Relaxed structures: TaMoCo6

Biaxial strain was applied to TaMoCo6 in the (0001) plane. Positive strain is tensile. The atoms and the rest of the lattice relaxed, so that the only stress is the imposed one.

TaMoCo6 (P-6m2), -0.75% biaxial strain in the (0001) plane, relaxed in PBEsol:
{"group": "P-6m2", "cell": {"a": 5.031, "c": 4.08}, "sites": [["Co", "3j", 0.5087, 0.0174, 0], ["Co", "3k", 0.343, 0.1715, 0.5], ["Mo", "1a", 0, 0, 0], ["Ta", "1d", "1/3", "2/3", 0.5]]}

TaMoCo6 (P-6m2), -1.5% biaxial strain in the (0001) plane, relaxed in PBEsol:
{"group": "P-6m2", "cell": {"a": 4.993, "c": 4.099}, "sites": [["Co", "3j", 0.5084, 0.0167, 0], ["Co", "3k", 0.3429, 0.1714, 0.5], ["Mo", "1a", 0, 0, 0], ["Ta", "1d", "1/3", "2/3", 0.5]]}

TaMoCo6 (P-6m2), -2.25% biaxial strain in the (0001) plane, relaxed in PBEsol:
{"group": "P-6m2", "cell": {"a": 4.955, "c": 4.119}, "sites": [["Co", "3j", 0.508, 0.0161, 0], ["Co", "3k", 0.3427, 0.1713, 0.5], ["Mo", "1a", 0, 0, 0], ["Ta", "1d", "1/3", "2/3", 0.5]]}

TaMoCo6 (P-6m2), -2.25% biaxial strain in the (0001) plane, other dimensions held, relaxed in PBEsol:
{"group": "P-6m2", "cell": {"a": 4.955, "c": 4.061}, "sites": [["Co", "3j", 0.5083, 0.0165, 0], ["Co", "3k", 0.3429, 0.1714, 0.5], ["Mo", "1a", 0, 0, 0], ["Ta", "1d", "1/3", "2/3", 0.5]]}
